Relaxed structures from a DFT study of S on O's site in Sc2O3 (Ia-3)

They can include metastable forms and reference structures, such as a clean host or a free molecule. Learned potentials proposed many of the starting structures, and made any amorphous part.

A periodic cell (O95SSc64, charge +2), relaxed in r2SCAN:
160
Lattice="-9.8336 -9.8336 0 -9.8336 0 -9.8336 0 -9.8336 -9.8336" pbc="T T T"
O -11.217 -11.115 -18.757
O -13.814 -13.353 -18.388
O -16.034 -15.692 -18.293
Sc -11.98 -9.848 -17.269
Sc -12.645 -14.748 -17.201
Sc -14.755 -12.283 -16.873
Sc -9.816 -7.39 -16.908
O -16.031 -13.801 -16.155
O -13.478 -10.768 -16.153
O -8.5 -8.893 -16.168
O -15.6 -18.311 -16.099
O -10.827 -11.285 -16.091
O -13.825 -16.136 -16.042
O -18.219 -15.988 -15.799
O -11.249 -8.594 -15.775
O -13.355 -13.455 -15.701
Sc -17.011 -17.419 -14.97
Sc -9.878 -9.977 -14.926
Sc -12.304 -16.86 -14.748
Sc -14.723 -14.718 -14.748
Sc -9.841 -14.732 -14.744
Sc -17.183 -12.638 -14.748
Sc -12.329 -11.95 -14.747
O -13.408 -18.387 -13.814
O -16.108 -16 -13.839
O -11.233 -13.45 -13.808
O -8.442 -11.008 -13.8
O -13.352 -8.566 -13.823
S -9.328 -7.834 -13.67
O -10.771 -16.136 -13.472
O -15.69 -13.348 -13.455
O -13.814 -11.23 -13.457
O -10.513 -6.637 -13.493
O -13.461 -15.696 -13.351
O -18.374 -13.846 -13.374
O -11.119 -10.756 -13.405
O -6.361 -8.835 -13.424
O -8.54 -13.758 -13.349
Sc -14.766 -17.201 -12.65
Sc -9.848 -12.272 -12.638
Sc -16.858 -14.75 -12.285
Sc -11.94 -14.749 -12.296
Sc -12.627 -9.842 -12.295
Sc -2.813 -9.838 -12.299
Sc -7.679 -9.874 -12.203
Sc -11.988 -4.858 -12.214
Sc -9.831 -17.21 -11.963
Sc -14.744 -12.296 -11.937
Sc -4.918 -12.29 -11.942
Sc -9.866 -7.331 -11.451
O -11.127 -18.726 -11.255
O -8.537 -15.691 -11.256
O -13.461 -13.819 -11.223
O -16.032 -10.778 -11.232
O -6.205 -10.765 -11.24
O -10.774 -13.341 -11.126
O -18.719 -11.242 -11.131
O -8.891 -11.23 -11.103
O -11.145 -8.919 -11.139
O -13.813 -8.452 -11.126
O -3.996 -8.444 -11.138
O -5.862 -6.312 -11.124
O -8.539 -5.794 -11.127
O -10.781 -3.499 -11.1
O -11.224 -16.035 -10.786
O -16.142 -13.467 -10.773
O -6.306 -13.454 -10.77
O -13.342 -11.129 -10.778
O -3.537 -11.118 -10.771
O -8.416 -8.565 -10.717
O -11.302 -6.138 -10.704
Sc -7.372 -16.87 -9.865
Sc -9.833 -14.757 -9.859
Sc -2.458 -7.717 -9.864
Sc -14.738 -14.746 -9.835
Sc -4.928 -14.75 -9.829
Sc -12.297 -12.654 -9.834
Sc -7.378 -11.956 -9.811
Sc -17.196 -11.942 -9.845
Sc -14.751 -9.852 -9.849
Sc -9.854 -9.893 -9.77
Sc -4.911 -9.822 -9.827
Sc -12.352 -7.76 -9.784
Sc -7.329 -6.989 -9.779
Sc -9.823 -4.836 -9.763
Sc -12.299 -2.781 -9.813
O -8.454 -13.454 -8.915
O -11.242 -11.138 -8.865
O -16.134 -8.549 -8.919
O -6.306 -8.539 -8.887
O -13.365 -6.205 -8.892
O -3.52 -6.211 -8.896
O -8.422 -3.618 -8.869
O -8.891 -16.148 -8.587
O -15.675 -11.244 -8.555
O -5.863 -11.221 -8.555
O -0.941 -8.435 -8.581
O -13.805 -13.372 -8.539
O -3.637 -8.893 -8.464
O -10.769 -8.439 -8.53
O -8.908 -6.304 -8.527
O -8.54 -0.932 -8.453
O -11.117 -13.835 -8.439
O -8.552 -10.793 -8.414
O -13.463 -8.914 -8.436
O -6.196 -5.845 -8.42
O -11.124 -3.947 -8.414
Sc -14.731 -7.369 -7.763
Sc -9.854 -12.303 -7.722
Sc -4.916 -7.382 -7.729
Sc -9.814 -2.454 -7.743
Sc -7.696 -14.718 -7.441
Sc -16.836 -9.854 -7.412
Sc -7.03 -9.828 -7.364
Sc -2.794 -4.929 -7.385
Sc -11.949 -9.84 -7.34
Sc -7.717 -4.913 -7.338
Sc -9.838 -7.373 -7.002
Sc -4.909 -2.473 -7.025
O -13.463 -10.791 -6.286
O -8.546 -8.892 -6.302
O -11.129 -5.85 -6.303
O -1.27 -5.888 -6.271
O -6.194 -3.982 -6.281
O -8.887 -13.343 -6.215
O -10.781 -11.247 -6.189
O -5.852 -8.438 -6.202
O -3.972 -6.33 -6.209
O -8.88 -3.492 -6.192
O -6.315 -11.119 -5.858
O -3.506 -3.647 -5.86
O -6.313 -1.295 -5.865
O -11.235 -8.554 -5.834
O -8.439 -6.191 -5.833
Sc -9.771 -14.695 -4.999
Sc -2.511 -7.098 -5.002
Sc -12.289 -11.971 -4.908
Sc -9.829 -9.846 -4.909
Sc -4.927 -9.842 -4.916
Sc -7.369 -7.721 -4.91
Sc -4.893 -4.914 -4.909
Sc -7.363 -2.79 -4.906
Sc -4.929 -0.031 -4.914
O -8.439 -11.138 -3.977
O -6.267 -6.201 -3.979
O -1.379 -3.733 -3.967
O -8.892 -8.451 -3.636
O -5.838 -3.524 -3.626
O -3.987 -1.403 -3.627
O -11.126 -10.821 -3.516
O -6.199 -8.887 -3.518
O -3.502 -5.899 -3.543
Sc -9.818 -12.308 -2.805
Sc -4.899 -7.385 -2.811
Sc -7.719 -9.839 -2.466
Sc -7.018 -4.912 -2.465
O -3.633 -3.968 -1.404
O -5.835 -6.3 -1.302
O -8.438 -8.551 -0.957
Sc -9.829 -9.829 -0.027

A periodic cell (O95SSc64, charge +4), relaxed in r2SCAN:
160
Lattice="-9.8336 -9.8336 0 -9.8336 0 -9.8336 0 -9.8336 -9.8336" pbc="T T T"
O -11.249 -11.135 -18.749
O -13.829 -13.339 -18.364
O -16.043 -15.668 -18.248
Sc -11.97 -9.908 -17.258
Sc -12.668 -14.739 -17.196
Sc -14.784 -12.27 -16.852
Sc -9.772 -7.32 -16.856
O -8.408 -8.809 -16.153
O -15.57 -18.274 -16.094
O -16.045 -13.779 -16.119
O -10.794 -11.284 -16.114
O -13.473 -10.748 -16.133
O -13.832 -16.105 -16.029
O -18.263 -16.004 -15.662
O -13.354 -13.432 -15.68
Sc -8.894 -10.716 -15.64
O -11.166 -8.653 -15.366
Sc -16.976 -17.432 -14.947
Sc -12.337 -11.942 -14.796
Sc -12.323 -16.842 -14.733
Sc -14.74 -14.692 -14.719
Sc -9.87 -14.726 -14.742
Sc -17.229 -12.602 -14.723
Sc -4.943 -9.857 -14.72
S -10.319 -9.3 -14.163
O -13.446 -18.376 -13.795
O -16.122 -15.989 -13.816
O -11.21 -13.347 -13.762
O -13.393 -8.511 -13.804
O -8.363 -11.209 -13.737
O -11.129 -10.504 -13.484
O -10.73 -6.312 -13.453
O -10.788 -16.091 -13.448
O -15.705 -13.321 -13.442
O -13.761 -11.212 -13.448
O -6.418 -8.825 -13.438
O -13.473 -15.678 -13.326
O -8.534 -13.854 -13.323
O -18.401 -13.786 -13.341
Sc -14.772 -17.173 -12.621
Sc -9.761 -12.378 -12.596
Sc -16.884 -14.72 -12.286
Sc -11.957 -14.733 -12.258
Sc -2.829 -9.816 -12.261
Sc -11.944 -4.877 -12.284
Sc -7.635 -9.958 -12.214
Sc -12.748 -9.77 -12.236
Sc -9.853 -17.185 -11.914
Sc -14.753 -12.286 -11.935
Sc -4.901 -12.305 -11.907
Sc -9.965 -7.329 -11.883
O -8.582 -5.87 -11.252
O -11.135 -18.717 -11.155
O -8.556 -15.678 -11.188
O -13.472 -13.796 -11.202
O -16.045 -10.769 -11.217
O -6.187 -10.776 -11.202
O -11.168 -8.917 -11.204
O -10.771 -13.345 -11.096
O -8.893 -11.25 -11.097
O -13.833 -8.42 -11.112
O -4.002 -8.42 -11.1
O -5.886 -6.288 -11.122
O -10.781 -3.524 -11.113
O -18.742 -11.21 -11.032
O -8.47 -8.544 -10.99
O -16.162 -13.445 -10.757
O -13.356 -11.109 -10.768
O -3.536 -11.116 -10.759
O -11.245 -6.219 -10.775
O -11.248 -16.024 -10.742
O -6.314 -13.453 -10.743
Sc -14.73 -9.834 -9.858
Sc -7.393 -7.033 -9.867
Sc -9.829 -4.942 -9.858
Sc -7.385 -16.826 -9.82
Sc -9.857 -14.739 -9.802
Sc -4.927 -14.733 -9.811
Sc -12.305 -12.633 -9.805
Sc -7.383 -11.956 -9.773
Sc -17.2 -11.949 -9.82
Sc -9.855 -9.844 -9.82
Sc -4.917 -9.819 -9.794
Sc -0.006 -9.798 -9.792
Sc -12.301 -7.735 -9.798
Sc -2.484 -7.708 -9.8
Sc -4.928 -4.915 -9.829
Sc -12.329 -2.823 -9.85
O -16.087 -8.497 -8.958
O -8.458 -13.449 -8.867
O -11.24 -11.106 -8.883
O -6.352 -8.54 -8.91
O -13.343 -6.188 -8.897
O -3.555 -6.201 -8.873
O -8.464 -3.642 -8.906
O -15.672 -11.209 -8.555
O -8.899 -6.32 -8.557
O -8.902 -16.131 -8.509
O -13.833 -13.355 -8.524
O -5.877 -11.209 -8.523
O -10.768 -8.438 -8.536
O -11.16 -4.041 -8.488
O -11.139 -13.804 -8.408
O -8.569 -10.752 -8.428
O -13.458 -8.891 -8.443
O -3.645 -8.896 -8.413
O -0.974 -8.456 -8.403
O -6.236 -5.85 -8.445
O -8.573 -0.935 -8.206
Sc -9.921 -2.581 -7.851
Sc -14.692 -7.321 -7.768
Sc -9.862 -12.269 -7.696
Sc -4.955 -7.367 -7.713
Sc -16.701 -9.75 -7.51
Sc -7.718 -14.694 -7.359
Sc -7.061 -9.806 -7.352
Sc -7.725 -4.916 -7.388
Sc -2.813 -4.927 -7.367
Sc -11.965 -9.821 -7.348
Sc -9.854 -7.354 -7.014
Sc -4.93 -2.483 -7.027
O -13.544 -10.773 -6.291
O -8.577 -8.858 -6.283
O -1.299 -5.94 -6.293
O -11.141 -5.816 -6.286
O -6.193 -4.005 -6.286
O -8.91 -13.33 -6.183
O -10.816 -11.207 -6.181
O -5.886 -8.419 -6.191
O -3.981 -6.325 -6.185
O -8.877 -3.322 -6.165
O -3.528 -3.633 -5.85
O -6.532 -1.263 -5.864
O -6.331 -11.093 -5.837
O -11.262 -8.519 -5.838
O -8.462 -6.132 -5.849
Sc -9.836 -14.708 -4.903
Sc -12.318 -11.932 -4.9
Sc -9.862 -9.808 -4.887
Sc -4.953 -9.811 -4.906
Sc -7.409 -7.699 -4.894
Sc -2.522 -6.959 -4.851
Sc -4.894 -4.945 -4.909
Sc -7.254 -2.969 -4.824
O -6.318 -6.197 -3.959
O -1.411 -3.615 -3.968
O -8.468 -11.094 -3.93
O -8.921 -8.415 -3.593
O -5.793 -3.578 -3.577
O -4.028 -1.379 -3.609
O -11.157 -10.755 -3.495
O -6.23 -8.882 -3.504
O -3.618 -5.845 -3.504
Sc -9.851 -12.26 -2.777
Sc -4.957 -7.362 -2.797
Sc -7.742 -9.812 -2.425
Sc -7.011 -4.947 -2.399
O -3.631 -3.982 -1.383
O -5.86 -6.302 -1.262
O -8.463 -8.528 -0.882

A periodic cell (O95SSc64, charge +1, atomic moments summing to 0.8 μB), relaxed in r2SCAN:
160
Lattice="-9.8336 -9.8336 0 -9.8336 0 -9.8336 0 -9.8336 -9.8336" pbc="T T T"
O -11.217 -11.116 -18.763
O -13.818 -13.352 -18.384
O -16.041 -15.689 -18.285
Sc -11.977 -9.847 -17.262
Sc -12.654 -14.745 -17.202
Sc -14.76 -12.282 -16.869
Sc -9.814 -7.395 -16.885
O -13.481 -10.767 -16.151
O -8.497 -8.907 -16.219
O -15.586 -18.327 -16.106
O -16.033 -13.801 -16.149
O -10.831 -11.296 -16.097
O -13.823 -16.14 -16.038
O -18.209 -16.009 -15.781
O -11.244 -8.602 -15.763
O -13.36 -13.455 -15.698
Sc -17.003 -17.449 -14.962
Sc -9.85 -9.985 -14.931
Sc -19.619 -14.765 -14.751
Sc -17.2 -12.644 -14.751
Sc -12.298 -16.86 -14.748
Sc -14.727 -14.723 -14.747
Sc -9.838 -14.737 -14.747
Sc -12.327 -11.948 -14.748
O -13.378 -18.388 -13.814
O -16.102 -16.013 -13.838
O -11.23 -13.45 -13.812
O -8.429 -11.061 -13.809
O -13.353 -8.557 -13.813
S -9.16 -8.034 -13.609
O -10.769 -16.136 -13.468
O -15.687 -13.353 -13.458
O -13.814 -11.226 -13.461
O -13.453 -15.693 -13.352
O -18.366 -13.828 -13.355
O -8.546 -13.777 -13.35
O -11.116 -10.766 -13.408
O -6.27 -8.868 -13.417
O -10.751 -6.353 -13.369
Sc -14.753 -17.208 -12.651
Sc -9.842 -12.271 -12.64
Sc -16.857 -14.757 -12.284
Sc -11.935 -14.745 -12.296
Sc -12.621 -9.833 -12.298
Sc -2.808 -9.837 -12.296
Sc -11.959 -4.889 -12.257
Sc -7.694 -9.847 -12.237
Sc -9.83 -17.207 -11.955
Sc -14.741 -12.298 -11.941
Sc -4.915 -12.293 -11.938
Sc -9.912 -7.275 -11.547
O -11.123 -18.725 -11.247
O -8.541 -15.688 -11.247
O -13.457 -13.82 -11.222
O -16.03 -10.78 -11.237
O -6.21 -10.759 -11.237
O -10.768 -13.343 -11.123
O -18.717 -11.236 -11.13
O -8.891 -11.215 -11.114
O -11.159 -8.897 -11.142
O -13.82 -8.448 -11.125
O -3.986 -8.441 -11.132
O -5.859 -6.317 -11.123
O -8.543 -5.781 -11.124
O -10.781 -3.498 -11.108
O -11.227 -16.034 -10.783
O -16.134 -13.47 -10.772
O -6.314 -13.453 -10.774
O -13.34 -11.129 -10.781
O -3.535 -11.115 -10.771
O -8.443 -8.536 -10.724
O -11.306 -6.127 -10.65
Sc -7.375 -16.86 -9.853
Sc -14.746 -9.851 -9.851
Sc -2.454 -7.721 -9.854
Sc -14.737 -14.752 -9.83
Sc -9.831 -14.754 -9.849
Sc -4.928 -14.741 -9.834
Sc -12.291 -12.653 -9.829
Sc -17.194 -11.945 -9.849
Sc -7.381 -11.945 -9.821
Sc -9.851 -9.864 -9.792
Sc -4.916 -9.823 -9.831
Sc -12.348 -7.752 -9.782
Sc -7.35 -6.996 -9.79
Sc -9.83 -4.84 -9.766
Sc -12.305 -2.791 -9.827
O -8.449 -13.453 -8.909
O -11.236 -11.136 -8.871
O -16.131 -8.548 -8.926
O -6.306 -8.538 -8.887
O -13.377 -6.2 -8.886
O -3.515 -6.212 -8.889
O -8.418 -3.619 -8.871
O -8.897 -16.143 -8.574
O -15.667 -11.253 -8.56
O -5.863 -11.221 -8.554
O -0.941 -8.438 -8.573
O -13.8 -13.377 -8.536
O -3.638 -8.894 -8.459
O -10.774 -8.439 -8.524
O -8.906 -6.299 -8.52
O -8.534 -0.943 -8.46
O -11.115 -13.83 -8.436
O -8.55 -10.784 -8.422
O -13.464 -8.915 -8.435
O -6.193 -5.848 -8.421
O -11.133 -3.945 -8.413
Sc -14.734 -7.367 -7.763
Sc -9.818 -2.458 -7.751
Sc -9.842 -12.306 -7.714
Sc -4.908 -7.377 -7.715
Sc -7.711 -14.721 -7.414
Sc -16.824 -9.86 -7.419
Sc -7.028 -9.828 -7.368
Sc -2.784 -4.938 -7.365
Sc -11.941 -9.84 -7.349
Sc -7.717 -4.917 -7.344
Sc -9.84 -7.369 -7.004
Sc -4.904 -2.482 -7.021
O -13.452 -10.798 -6.301
O -8.546 -8.89 -6.306
O -1.258 -5.888 -6.269
O -11.134 -5.846 -6.305
O -6.195 -3.987 -6.29
O -8.899 -13.362 -6.197
O -10.769 -11.234 -6.194
O -5.855 -8.437 -6.201
O -3.951 -6.334 -6.192
O -8.886 -3.499 -6.198
O -6.318 -11.119 -5.857
O -3.506 -3.649 -5.854
O -6.305 -1.302 -5.868
O -11.232 -8.549 -5.839
O -8.443 -6.195 -5.836
Sc -12.278 -11.964 -4.911
Sc -9.831 -9.838 -4.91
Sc -4.925 -9.835 -4.916
Sc -7.375 -7.722 -4.91
Sc -2.447 -7.073 -4.922
Sc -4.898 -4.926 -4.908
Sc -7.359 -2.804 -4.909
Sc -4.909 -0.037 -4.916
O -8.439 -11.131 -3.98
O -6.296 -6.204 -3.979
O -1.376 -3.672 -3.976
O -8.893 -8.447 -3.632
O -5.843 -3.524 -3.623
O -3.975 -1.408 -3.625
O -11.121 -10.794 -3.517
O -6.204 -8.891 -3.521
O -3.59 -5.868 -3.523
Sc -9.824 -12.301 -2.808
Sc -4.911 -7.377 -2.811
Sc -7.722 -9.839 -2.466
Sc -7.025 -4.914 -2.466
O -3.635 -3.969 -1.399
O -5.845 -6.299 -1.296
O -8.435 -8.546 -0.953
Sc -9.827 -9.83 -0.021

A periodic cell (O95SSc64, charge +3, atomic moments summing to 0.8 μB), relaxed in r2SCAN:
160
Lattice="-9.8336 -9.8336 0 -9.8336 0 -9.8336 0 -9.8336 -9.8336" pbc="T T T"
O -11.219 -11.118 -18.746
O -13.815 -13.36 -18.386
O -16.03 -15.698 -18.285
Sc -11.994 -9.861 -17.263
Sc -12.645 -14.757 -17.204
Sc -14.762 -12.289 -16.877
Sc -9.836 -7.376 -16.9
O -15.586 -18.321 -16.106
O -16.031 -13.807 -16.145
O -10.862 -11.328 -16.09
O -13.488 -10.778 -16.147
O -13.833 -16.14 -16.04
O -8.513 -8.883 -16.034
O -18.225 -15.99 -15.777
O -13.357 -13.464 -15.704
O -11.243 -8.615 -15.747
Sc -16.924 -17.38 -14.962
Sc -9.922 -10.074 -14.903
Sc -12.301 -16.87 -14.749
Sc -14.71 -14.708 -14.74
Sc -9.846 -14.747 -14.744
Sc -17.179 -12.633 -14.741
Sc -12.357 -11.976 -14.734
O -13.399 -18.393 -13.804
O -16.094 -15.983 -13.816
O -11.237 -13.464 -13.8
O -8.449 -11.04 -13.802
O -13.361 -8.578 -13.823
S -9.314 -7.862 -13.82
O -10.433 -6.704 -13.556
O -10.774 -16.147 -13.469
O -13.825 -11.235 -13.45
O -18.378 -13.845 -13.376
O -15.689 -13.342 -13.447
O -11.128 -10.784 -13.391
O -6.349 -8.827 -13.428
O -13.456 -15.701 -13.348
O -8.541 -13.778 -13.348
Sc -14.746 -17.2 -12.631
Sc -9.846 -12.306 -12.622
Sc -11.942 -14.762 -12.288
Sc -16.854 -14.733 -12.278
Sc -12.642 -9.853 -12.293
Sc -2.805 -9.844 -12.29
Sc -7.656 -9.912 -12.227
Sc -12.01 -4.83 -12.216
Sc -9.832 -17.214 -11.958
Sc -14.748 -12.295 -11.924
Sc -4.918 -12.296 -11.943
Sc -9.873 -7.332 -11.495
O -11.125 -18.731 -11.238
O -8.538 -15.697 -11.242
O -13.464 -13.821 -11.219
O -16.035 -10.776 -11.217
O -6.196 -10.776 -11.243
O -11.134 -8.915 -11.178
O -8.549 -5.809 -11.161
O -10.772 -13.355 -11.114
O -18.721 -11.243 -11.107
O -8.88 -11.241 -11.11
O -13.811 -8.461 -11.125
O -3.992 -8.445 -11.128
O -5.863 -6.304 -11.122
O -10.789 -3.499 -11.099
O -11.224 -16.043 -10.776
O -16.148 -13.46 -10.761
O -6.306 -13.463 -10.77
O -13.346 -11.131 -10.77
O -3.536 -11.122 -10.768
O -8.415 -8.56 -10.805
O -11.286 -6.155 -10.751
Sc -7.371 -16.876 -9.857
Sc -2.461 -7.719 -9.853
Sc -9.833 -14.766 -9.848
Sc -4.933 -14.753 -9.826
Sc -14.74 -14.748 -9.83
Sc -12.298 -12.659 -9.832
Sc -7.373 -11.965 -9.812
Sc -17.197 -11.938 -9.834
Sc -9.85 -9.901 -9.794
Sc -14.751 -9.849 -9.844
Sc -4.911 -9.829 -9.825
Sc -12.347 -7.766 -9.795
Sc -7.332 -6.995 -9.796
Sc -9.82 -4.838 -9.777
Sc -12.303 -2.78 -9.806
O -8.449 -13.461 -8.91
O -11.233 -11.138 -8.882
O -16.138 -8.555 -8.902
O -6.322 -8.544 -8.901
O -13.352 -6.21 -8.903
O -3.525 -6.212 -8.891
O -8.43 -3.613 -8.874
O -8.889 -16.158 -8.565
O -5.864 -11.226 -8.556
O -10.76 -8.444 -8.555
O -0.946 -8.438 -8.556
O -13.808 -13.369 -8.534
O -15.685 -11.235 -8.533
O -3.644 -8.898 -8.454
O -8.909 -6.308 -8.547
O -11.117 -13.838 -8.427
O -8.553 -10.787 -8.432
O -13.454 -8.915 -8.443
O -6.205 -5.851 -8.429
O -11.124 -3.964 -8.425
O -8.549 -0.905 -8.397
Sc -14.717 -7.372 -7.77
Sc -9.85 -12.296 -7.731
Sc -4.932 -7.386 -7.735
Sc -9.824 -2.474 -7.741
Sc -7.689 -14.717 -7.436
Sc -16.813 -9.87 -7.393
Sc -7.036 -9.831 -7.368
Sc -2.8 -4.928 -7.385
Sc -11.942 -9.845 -7.348
Sc -7.72 -4.921 -7.343
Sc -9.837 -7.379 -7.014
Sc -4.904 -2.481 -7.013
O -13.457 -10.794 -6.288
O -8.549 -8.897 -6.304
O -11.132 -5.859 -6.306
O -1.276 -5.902 -6.256
O -6.195 -3.991 -6.282
O -8.879 -13.334 -6.22
O -10.777 -11.251 -6.194
O -5.857 -8.444 -6.206
O -3.986 -6.335 -6.215
O -8.884 -3.5 -6.193
O -6.324 -11.123 -5.863
O -3.505 -3.652 -5.854
O -11.234 -8.559 -5.848
O -8.441 -6.199 -5.844
O -6.307 -1.301 -5.85
Sc -9.77 -14.657 -5.015
Sc -2.554 -7.114 -5.018
Sc -12.285 -11.969 -4.911
Sc -4.941 -9.851 -4.918
Sc -9.828 -9.846 -4.909
Sc -7.373 -7.724 -4.911
Sc -4.9 -4.917 -4.907
Sc -7.362 -2.81 -4.908
Sc -4.91 -0.039 -4.906
O -8.438 -11.139 -3.963
O -6.264 -6.208 -3.976
O -1.379 -3.735 -3.965
O -8.893 -8.454 -3.632
O -5.838 -3.532 -3.625
O -3.98 -1.409 -3.624
O -11.123 -10.823 -3.515
O -6.203 -8.893 -3.515
O -3.487 -5.912 -3.549
Sc -9.817 -12.302 -2.795
Sc -4.905 -7.393 -2.808
Sc -7.72 -9.838 -2.458
Sc -7.019 -4.924 -2.46
O -3.641 -3.967 -1.399
O -5.835 -6.311 -1.296
O -8.441 -8.553 -0.947
Sc -9.833 -9.825 -0.015

A periodic cell (O95SSc64, charge +6), relaxed in r2SCAN:
160
Lattice="-9.8336 -9.8336 0 -9.8336 0 -9.8336 0 -9.8336 -9.8336" pbc="T T T"
O -11.264 -11.165 -18.795
O -13.856 -13.344 -18.383
O -16.065 -15.672 -18.273
Sc -12.058 -9.996 -17.368
Sc -12.695 -14.731 -17.185
Sc -14.825 -12.287 -16.881
Sc -9.743 -7.337 -16.863
O -13.509 -10.776 -16.156
O -15.61 -18.272 -16.09
O -16.061 -13.796 -16.128
O -10.836 -11.23 -16.121
O -8.456 -8.847 -16.077
O -13.854 -16.107 -16.035
O -18.26 -16.004 -15.684
O -13.375 -13.438 -15.694
Sc -8.936 -10.739 -15.665
Sc -17.006 -17.438 -14.93
Sc -12.342 -16.865 -14.755
Sc -9.896 -14.751 -14.758
Sc -12.352 -11.973 -14.829
Sc -14.761 -14.707 -14.728
Sc -17.251 -12.614 -14.738
Sc -4.961 -9.864 -14.727
O -10.915 -8.751 -14.741
O -13.473 -8.549 -13.881
O -13.46 -18.387 -13.813
O -16.146 -15.989 -13.809
O -11.228 -13.383 -13.783
O -8.417 -11.218 -13.778
O -10.809 -16.117 -13.469
O -15.711 -13.316 -13.452
O -13.821 -11.251 -13.497
S -10.41 -9.331 -13.453
O -10.68 -6.249 -13.451
O -8.538 -13.887 -13.353
O -18.408 -13.801 -13.358
O -6.436 -8.825 -13.427
O -13.492 -15.691 -13.344
O -11.079 -10.726 -13.33
Sc -14.784 -17.18 -12.625
Sc -9.768 -12.452 -12.589
Sc -11.979 -14.764 -12.275
Sc -16.849 -14.681 -12.296
Sc -12.95 -9.866 -12.335
Sc -7.699 -9.94 -12.256
Sc -2.841 -9.826 -12.275
Sc -11.959 -4.855 -12.304
O -11.137 -8.698 -12.233
Sc -9.875 -17.209 -11.931
Sc -14.784 -12.319 -11.922
Sc -4.925 -12.306 -11.939
Sc -9.78 -7.038 -11.864
O -8.572 -15.698 -11.206
O -13.481 -13.807 -11.209
O -16.039 -10.757 -11.22
O -6.243 -10.784 -11.249
O -8.51 -5.715 -11.164
O -11.149 -18.74 -11.136
O -10.781 -13.384 -11.098
O -8.94 -11.225 -11.114
O -13.747 -8.433 -11.133
O -4.011 -8.426 -11.116
O -5.886 -6.287 -11.121
O -10.804 -3.535 -11.119
O -18.748 -11.223 -11.031
O -8.57 -8.5 -10.991
O -11.267 -16.051 -10.753
O -6.343 -13.467 -10.777
O -13.363 -11.116 -10.784
O -3.574 -11.125 -10.775
O -11.215 -6.239 -10.768
O -16.153 -13.433 -10.743
Sc -12.369 -2.836 -9.88
Sc -7.398 -16.844 -9.847
Sc -9.871 -14.773 -9.813
Sc -4.974 -14.717 -9.829
Sc -12.31 -12.659 -9.816
Sc -7.388 -11.987 -9.811
Sc -17.203 -11.946 -9.822
Sc -14.746 -9.834 -9.841
Sc -4.965 -9.824 -9.844
Sc -0.008 -9.806 -9.798
Sc -2.505 -7.726 -9.805
Sc -12.399 -7.623 -9.753
Sc -7.372 -7.004 -9.829
Sc -9.85 -4.884 -9.798
Sc -4.923 -4.923 -9.825
Sc -9.755 -9.888 -9.736
O -16.108 -8.506 -8.958
O -8.477 -13.463 -8.89
O -11.23 -11.101 -8.941
O -6.387 -8.548 -8.932
O -13.382 -6.164 -8.895
O -3.563 -6.217 -8.868
O -8.478 -3.62 -8.884
O -10.809 -8.428 -8.696
O -15.678 -11.201 -8.556
O -5.908 -11.224 -8.561
O -8.917 -6.309 -8.559
O -8.913 -16.164 -8.522
O -13.832 -13.366 -8.527
O -11.194 -4.027 -8.476
O -11.149 -13.826 -8.404
O -8.578 -10.768 -8.437
O -13.486 -8.854 -8.446
O -3.697 -8.92 -8.449
O -6.245 -5.854 -8.438
O -1.013 -8.51 -8.323
O -8.594 -0.935 -8.176
Sc -9.945 -2.577 -7.85
Sc -9.886 -12.306 -7.707
Sc -4.963 -7.377 -7.716
Sc -14.746 -7.312 -7.747
Sc -16.719 -9.758 -7.499
Sc -7.726 -14.701 -7.378
Sc -11.997 -9.835 -7.385
Sc -7.071 -9.809 -7.368
Sc -2.816 -4.96 -7.362
Sc -7.733 -4.915 -7.382
Sc -9.875 -7.354 -7.053
Sc -4.935 -2.499 -7.038
O -13.563 -10.773 -6.317
O -8.606 -8.863 -6.327
O -1.312 -6.041 -6.284
O -11.162 -5.83 -6.314
O -6.205 -4.015 -6.289
O -8.921 -13.332 -6.208
O -10.842 -11.215 -6.219
O -5.922 -8.431 -6.217
O -3.974 -6.364 -6.176
O -8.904 -3.294 -6.169
O -6.375 -11.109 -5.879
O -11.288 -8.53 -5.917
O -8.488 -6.145 -5.87
O -3.533 -3.652 -5.861
O -6.558 -1.271 -5.875
Sc -5.019 -9.827 -4.967
Sc -9.845 -14.698 -4.935
Sc -12.332 -11.934 -4.918
Sc -9.882 -9.819 -4.918
Sc -7.441 -7.71 -4.912
Sc -4.895 -4.96 -4.926
Sc -2.518 -6.998 -4.815
Sc -7.263 -2.974 -4.833
O -6.318 -6.222 -3.981
O -1.424 -3.611 -3.982
O -8.487 -11.105 -3.947
O -8.941 -8.433 -3.617
O -5.803 -3.602 -3.594
O -4.044 -1.386 -3.629
O -11.169 -10.754 -3.519
O -6.249 -8.901 -3.516
O -3.603 -5.885 -3.512
Sc -9.862 -12.263 -2.788
Sc -4.984 -7.374 -2.824
Sc -7.761 -9.826 -2.441
Sc -7.026 -4.978 -2.429
O -3.66 -3.998 -1.406
O -5.858 -6.328 -1.28
O -8.48 -8.543 -0.895
